Relaxed structures: Mn

Films of Mn were cut with (0001) or (10-11) faces. Each has the bulk's composition, and bare surfaces. The in-plane lattice was held at the bulk's, and all atoms relaxed.

Mn (R-3m), relaxed in PBEsol:
{"group": "R-3m", "cell": {"a": 2.454, "c": 17.821}, "sites": [["Mn", "3a", 0, 0, 0], ["Mn", "6c", 0, 0, 0.2221]]}

The (0001) surface of Mn (R-3m), 9.9 Å film, relaxed in PBEsol:
5
Lattice="2.454 0 0 -1.227 2.1252 0 0 0 20.9172" pbc="T T F"
Mn 0 1.417 6.569
Mn 0 0 8.439
Mn 0 1.417 10.459
Mn 1.227 0.708 12.478
Mn 0 1.417 14.348

The (10-11) surface of Mn (R-3m), 10.6 Å film, spin-polarized, relaxed in PBEsol (doubtful):
15
Lattice="6.107 0 0 -0.493 2.4039 0 0 0 22.3785" pbc="T T F"
Mn 1.726 0.354 6.578
Mn 5.572 1.143 7.064
Mn 3.341 1.938 7.409
Mn 1.223 1.503 8.622
Mn 5.112 2.301 9.097
Mn 3.34 0.685 9.501
Mn 1.263 0.259 10.757
Mn 5.121 1.05 11.189
Mn 2.872 1.842 11.622
Mn 0.795 1.416 12.878
Mn 4.637 2.204 13.282
Mn 2.911 0.597 13.757
Mn 0.794 0.163 14.969
Mn 4.67 0.958 15.315
Mn 2.408 1.746 15.8
